Computed properties of InTl4AlSb6 (Cm)

This crystal was derived from InGa4AlSb6 (Cm; itself made from GaSb by substitution) by replacing Ga by Tl.

Structure relaxed by PBE in the program VASP. Also run on that structure: r2SCAN+rVV10 (VASP). Relaxed separately: the machine-learned potential PET-OMAD-S.

Computing times, on virtual CPUs of a shared server
Method | k-points | One run
PBE (VASP) | 7×7×7 | 4.1 min on 16 CPUs
r2SCAN+rVV10 (VASP) | 7×7×7 | 9.2 min on 16 CPUs
PET-OMAD-S | n/a | under 1 s on 1 CPU
One run is the wall time to compute the 12-atom cell from scratch, at fixed geometry with those k-points, plus any analysis of its bands, orbitals and charges, which differs between methods.

The density of states is a broadened average over interpolated bands, and can be 20% or more from the value at the Fermi level itself.

data_InTl4AlSb6
_symmetry_space_group_name_H-M 'Cm'
_symmetry_Int_Tables_number 8
_cell_length_a 15.625
_cell_length_b 4.711
_cell_length_c 13.339
_cell_angle_alpha 90
_cell_angle_beta 115.3
_cell_angle_gamma 90
loop_
_atom_site_label
_atom_site_fract_x
_atom_site_fract_y
_atom_site_fract_z
Al1 0.6684 0 0.3355
Tl1 0.0015 0 0.0055
Tl2 0.6655 0 0.8322
Tl3 0.0011 0 0.4956
Tl4 0.3316 0 0.172
In1 0.3316 0 0.6594
Sb1 0.4958 0 0.8713
Sb2 0.1687 0 0.7062
Sb3 0.8274 0 0.5313
Sb4 0.5104 0 0.372
Sb5 0.1672 0 0.2251
Sb6 0.8309 0 0.0441

At 0 K, PET-OMAD-S finds no imaginary vibration in a supercell of 48 atoms. In PBE it is unstable against its elements.

Method | Formation energy (eV/atom) | Volume per atom (Å³) | Bulk modulus (GPa) | Density of states within 0.4 eV of E_F (states/eV per atom)
PBE | 0.054 | 36.99 | n/a | 0.14
PET-OMAD-S | 0.090 | 34.88 | 39 | n/a
r2SCAN+rVV10 | n/a | n/a | n/a | 0.10

It has no band gap in PBE.